Orthorhombic Mg7ZnSeTe7 from first principles

Mg7ZnSeTe7 was derived from Hg8SeTe7 (Pmm2; itself made from HgTe by substitution) by replacing Hg by Mg, then replacing 12.5% of the Mg by Zn in an ordered pattern.

The DFT code relaxed the cell in HSE06, with the DFT code's soft PAW datasets, plane waves to 420 eV, Gaussian smearing of 0.02 eV, and energies, forces and stresses corrected to twice the k-points along each axis by r2SCAN's change. A copy was also relaxed with r2SCAN and the machine-learned potential PET-OMat-S.

Computing times, on virtual CPUs of a shared AMD EPYC server
Method | k-points | One run
HSE06 | 4×2×2 | 2.2 min on 2 CPUs
r2SCAN | 5×3×2 | 68 s on 2 CPUs
r2SCAN+D3(BJ)-ATM | 5×3×2 | 72 s on 1 CPU
PET-OMat-S | n/a | under 1 s on 1 CPU
One run is the wall time to compute the 16-atom cell from scratch, at fixed geometry with those k-points, plus any analysis of its bands, orbitals and charges, which differs between methods. Semilocal runs correct the energies, forces and stresses of HSE06 for a coarse k-mesh, and a single run's time leaves them out.

Spin-orbit coupling is left out of the properties listed below, though the crystal holds Te. The HSE06 k-mesh is coarse, which can put its gap about 0.05 eV off.

Property | HSE06 | r2SCAN | PET-OMat-S
Band gap (eV) | 2.67 | 2.36 | n/a
Formation energy (eV/atom) | −1.021 | −1.032 | −0.862
Volume per atom (Å³) | 32.15 | 32.12 | 32.93
Bulk modulus (GPa) | 39 | 40 | 36

In HSE06 the gap is direct.

At 0 K, PBEsol in a DFT program finds no imaginary vibration at the zone centre. Its HSE06 energy of mixing from Mg8SeTe7 and Zn8SeTe7 in the Pmm2 structure is +5 meV/atom.

{"space_group": "Pmm2 (No. 25)", "abc_angstrom": [4.493, 8.999, 12.724], "angles": [90, 90, 90], "sites": [["Se", "1d", 0.5, 0.5, 0.3726], ["Te", "1c", 0.5, 0, 0.3732], ["Te", "2g", 0, 0.2551, 0.621], ["Te", "1c", 0.5, 0, 0.8858], ["Te", "1d", 0.5, 0.5, 0.8746], ["Te", "2g", 0, 0.246, 0.1255], ["Zn", "1a", 0, 0, 0.0054], ["Mg", "2h", 0.5, 0.2612, 0.2549], ["Mg", "1a", 0, 0, 0.4998], ["Mg", "1b", 0, 0.5, 0.484], ["Mg", "2h", 0.5, 0.2475, 0.7505], ["Mg", "1b", 0, 0.5, 0.0008]]}